Relaxed structures: Mg2ZnSi2

Films of Mg2ZnSi2 with (001) faces were cut to different thicknesses. Each has the bulk's composition, and bare surfaces. Indices refer to the conventional cell of the ordered crystal (P2/c). The in-plane lattice was held at the bulk's, and all atoms relaxed.

Mg2ZnSi2 (P2/c), relaxed in PBEsol:
{"group": "P2/c", "cell": {"a": 5.537, "b": 4.969, "c": 7.246, "beta": 111.2}, "sites": [["Mg", "4g", 0.2308, 0.3426, 0.959], ["Si", "4g", 0.293, 0.1616, 0.6192], ["Zn", "2e", 0, 0.1307, 0.25]]}

The (001) surface of Mg2ZnSi2 (P2/c), 6.7 Å film, relaxed in PBEsol:
10
Lattice="5.5362 0 0 0 4.97 0 0 0 19.165" pbc="T T F"
Mg 4.136 3.784 6.662
Si 1.369 3.334 6.848
Zn 0.977 0.966 7.79
Si 2.606 4.089 8.845
Mg 5.406 3.39 9.326
Mg 2.947 1.58 9.839
Si 0.211 0.881 10.32
Zn 1.84 4.004 11.375
Si 1.448 1.636 12.317
Mg 4.218 1.186 12.503

The (001) surface of Mg2ZnSi2 (P2/c), 10.0 Å film, relaxed in PBEsol:
15
Lattice="5.5362 0 0 0 4.97 0 0 0 22.4969" pbc="T T F"
Mg 4.305 3.328 6.72
Si 1.534 3.131 6.961
Zn 0.97 0.855 7.944
Si 2.871 4.29 8.743
Mg 0.065 3.485 9.416
Mg 2.834 1.859 9.835
Si 5.47 0.996 10.354
Zn 3.497 4.47 11.248
Si 1.524 0.996 12.143
Mg 4.16 1.859 12.662
Mg 1.392 3.485 13.081
Si 4.123 4.29 13.754
Zn 0.487 0.855 14.553
Si 5.46 3.131 15.536
Mg 2.688 3.328 15.777

The (001) surface of Mg2ZnSi2 (P2/c), 13.3 Å film, relaxed in PBEsol:
20
Lattice="5.5362 0 0 0 4.97 0 0 0 25.8289" pbc="T T F"
Mg 4.29 3.31 6.682
Si 1.515 3.149 6.907
Zn 1.02 0.871 7.92
Si 2.873 4.257 8.719
Mg 0.076 3.471 9.366
Mg 2.832 1.825 9.877
Si 5.47 0.983 10.33
Zn 3.513 4.413 11.198
Si 1.531 0.799 12.104
Mg 4.202 1.703 12.708
Mg 1.433 3.267 13.121
Si 4.103 4.171 13.725
Zn 2.121 0.557 14.63
Si 0.164 3.987 15.499
Mg 2.802 3.145 15.952
Mg 0.022 1.499 16.463
Si 2.761 0.713 17.11
Zn 4.614 4.099 17.909
Si 4.119 1.821 18.922
Mg 1.344 1.66 19.147

The (001) surface of Mg2ZnSi2 (P2/c), 16.7 Å film, relaxed in PBEsol:
25
Lattice="5.5362 0 0 0 4.97 0 0 0 29.1608" pbc="T T F"
Mg 4.282 3.266 6.686
Si 1.503 3.115 6.914
Zn 0.981 0.847 7.919
Si 2.863 4.254 8.698
Mg 0.061 3.461 9.375
Mg 2.81 1.825 9.84
Si 5.439 0.971 10.311
Zn 3.462 4.42 11.181
Si 1.507 0.844 12.085
Mg 4.191 1.746 12.659
Mg 1.422 3.315 13.164
Si 4.097 4.213 13.698
Zn 2.137 0.653 14.58
Si 0.177 4.213 15.463
Mg 2.853 3.315 15.997
Mg 0.084 1.746 16.502
Si 2.767 0.844 17.076
Zn 0.812 4.42 17.98
Si 4.372 0.971 18.85
Mg 1.465 1.825 19.321
Mg 4.214 3.461 19.786
Si 1.411 4.254 20.462
Zn 3.294 0.847 21.242
Si 2.771 3.115 22.247
Mg 5.529 3.266 22.475
